Relaxed structures: MnCoGe

In MnCoGe, one Co atom in 12 was replaced by Ru or Rh. All runs used one cell of 36 atoms, in which the atoms and the lattice relaxed.

Ru substituting for Co in MnCoGe (P63/mmc), 1 in 12, spin-polarized, relaxed in PBEsol:
{"group": "P-62m", "cell": {"a": 7.004, "c": 10.057}, "sites": [["Co", "1a", 0, 0, 0], ["Co", "2c", "1/3", "2/3", 0], ["Co", "2d", "1/3", "2/3", 0.5], ["Co", "6i", 0, 0.3331, 0.2497], ["Ge", "2e", 0, 0, 0.2454], ["Ge", "3f", 0, 0.3337, 0], ["Ge", "3g", 0, 0.3441, 0.5], ["Ge", "4h", "1/3", "2/3", 0.2494], ["Mn", "6i", 0, 0.6639, 0.3739], ["Mn", "6i", 0, 0.6661, 0.1248], ["Ru", "1b", 0, 0, 0.5]]}

Ru substituting for Co in MnCoGe (P63/mmc), 1 in 12, spin-polarized, relaxed in r2SCAN (doubtful):
{"group": "P-62m", "cell": {"a": 7.074, "c": 10.688}, "sites": [["Co", "1b", 0, 0, 0.5], ["Co", "2c", "1/3", "2/3", 0], ["Co", "2d", "1/3", "2/3", 0.5], ["Co", "6i", 0, 0.3331, 0.2503], ["Ge", "2e", 0, 0, 0.248], ["Ge", "3f", 0, 0.3416, 0], ["Ge", "3g", 0, 0.3342, 0.5], ["Ge", "4h", "1/3", "2/3", 0.2516], ["Mn", "6i", 0, 0.6609, 0.1268], ["Mn", "6i", 0, 0.6685, 0.3755], ["Ru", "1a", 0, 0, 0]]}

Rh substituting for Co in MnCoGe (P63/mmc), 1 in 12, spin-polarized, relaxed in PBEsol:
{"group": "P-62m", "cell": {"a": 7.0, "c": 10.081}, "sites": [["Co", "1b", 0, 0, 0.5], ["Co", "2c", "1/3", "2/3", 0], ["Co", "2d", "1/3", "2/3", 0.5], ["Co", "6i", 0, 0.3328, 0.25], ["Ge", "2e", 0, 0, 0.2557], ["Ge", "3f", 0, 0.3432, 0], ["Ge", "3g", 0, 0.3336, 0.5], ["Ge", "4h", "1/3", "2/3", 0.2516], ["Mn", "6i", 0, 0.6625, 0.1276], ["Mn", "6i", 0, 0.6663, 0.3759], ["Rh", "1a", 0, 0, 0]]}

Rh substituting for Co in MnCoGe (P63/mmc), 1 in 12, spin-polarized, relaxed in r2SCAN (doubtful):
{"group": "P-62m", "cell": {"a": 7.076, "c": 10.703}, "sites": [["Co", "1a", 0, 0, 0], ["Co", "2c", "1/3", "2/3", 0], ["Co", "2d", "1/3", "2/3", 0.5], ["Co", "6i", 0, 0.6673, 0.2497], ["Ge", "2e", 0, 0, 0.2484], ["Ge", "3f", 0, 0.6667, 0], ["Ge", "3g", 0, 0.6585, 0.5], ["Ge", "4h", "1/3", "2/3", 0.2478], ["Mn", "6i", 0, 0.3328, 0.1243], ["Mn", "6i", 0, 0.339, 0.3727], ["Rh", "1b", 0, 0, 0.5]]}
